Computed properties of Rb3CoH6 (Fm-3m)

The starting structure is a calculated one from the Alexandria database (agm002279753).

VASP relaxed the cell in HSE06, with PBE PAW potentials (H, Co, Rb_sv), a 520 eV cutoff, Gaussian smearing of 0.02 eV, 25% exact exchange screened at 0.2 1/Å, and energies, forces and stresses corrected to twice the k-points along each axis by r2SCAN's change. A copy was also relaxed with r2SCAN (VASP) and the machine-learned potential SevenNet-l3i5.

Computing times, on virtual CPUs of a shared Intel Xeon server
Method | k-points | One run
HSE06 (VASP) | 3×3×3 | 7.4 min on 1 CPU
r2SCAN (VASP) | 5×5×5 | 3.2 min on 1 CPU
MS2 (VASP) | 5×5×5 | 4.6 min on 1 CPU
TASK (VASP) | 5×5×5 | 2.8 min on 1 CPU
B1WC (VASP) | 3×3×3 | 62 s on 2 CPUs
HSE06+BSE (VASP) | 5×5×5 | 6.8 min on 16 CPUs
SevenNet-l3i5 | n/a | under 1 s on 1 CPU
One run is the wall time to compute the 10-atom cell from scratch, at fixed geometry with those k-points, plus any analysis of its bands, orbitals and charges, which differs between methods. Semilocal runs correct the energies, forces and stresses of HSE06 (VASP) for a coarse k-mesh, and a single run's time leaves them out. The time of a method with +BSE in its name includes its semilocal bands and screening, but not the run whose gap it borrows.

The properties listed below are for a state with no moment on Co. Optical values are for the mean permittivity over polarisations, from direct transitions, broadened by 0.1 eV or more, and lack excitons, local fields and phonons. They have a k-mesh of their own (8×8×8), which can leave them a few per cent off. For HSE06 they come from its own bands, often on a coarser mesh. The onset of absorption is not the band gap. In tests on known crystals, it was typically 23% too low in PBEsol and 8% too low in r2SCAN, but 9% too high with the hybrid HSE06. The HSE06 k-mesh is coarse, which can put its gap about 0.05 eV off.

The crystal is cubic (Fm-3m). Its primitive cell in POSCAR format:
Rb3CoH6
1.0
-3.0199 1.7435 4.9314
0 -3.4871 4.9314
3.0199 1.7435 4.9314
H Co Rb
6 1 3
Direct
0.6833 0.3167 0.3167
0.3167 0.6833 0.6833
0.3167 0.6833 0.3167
0.6833 0.3167 0.6833
0.3167 0.3167 0.6833
0.6833 0.6833 0.3167
0.5 0.5 0.5
0 0 0
0.25 0.25 0.25
0.75 0.75 0.75

Band gap (eV): HSE06 gives 4.46, r2SCAN gives 2.52
Formation energy (eV/atom): HSE06 gives −0.240, r2SCAN gives −0.275, SevenNet-l3i5 gives −0.141
Volume per atom (Å³): HSE06 gives 15.58, r2SCAN gives 15.34, SevenNet-l3i5 gives 16.41
Onset of strong absorption (10 per μm), in eV: HSE06 gives 5.26, r2SCAN gives 4.40

In HSE06 the gap is direct. PBEsol+DMFT in the program w2dynamics has no result, as its self-consistent loop didn't settle. Excitons were added by the Bethe-Salpeter equation (HSE06+BSE, in VASP), on r2SCAN bands moved rigidly to the gap of HSE06. In tests, such excitons' binding energies lay 10 to 90% above those of published calculations. The ions are held still. In a polar crystal their screening weakens the real binding, at times severalfold if it is well under 1 eV. In HSE06+BSE, the lowest direct exciton's binding energy is 2.51 eV. The binding energy counts from the smallest direct gap, and that exciton is dark or weak.

At 0 K, PBEsol in the program GPAW finds no imaginary vibration at the zone centre.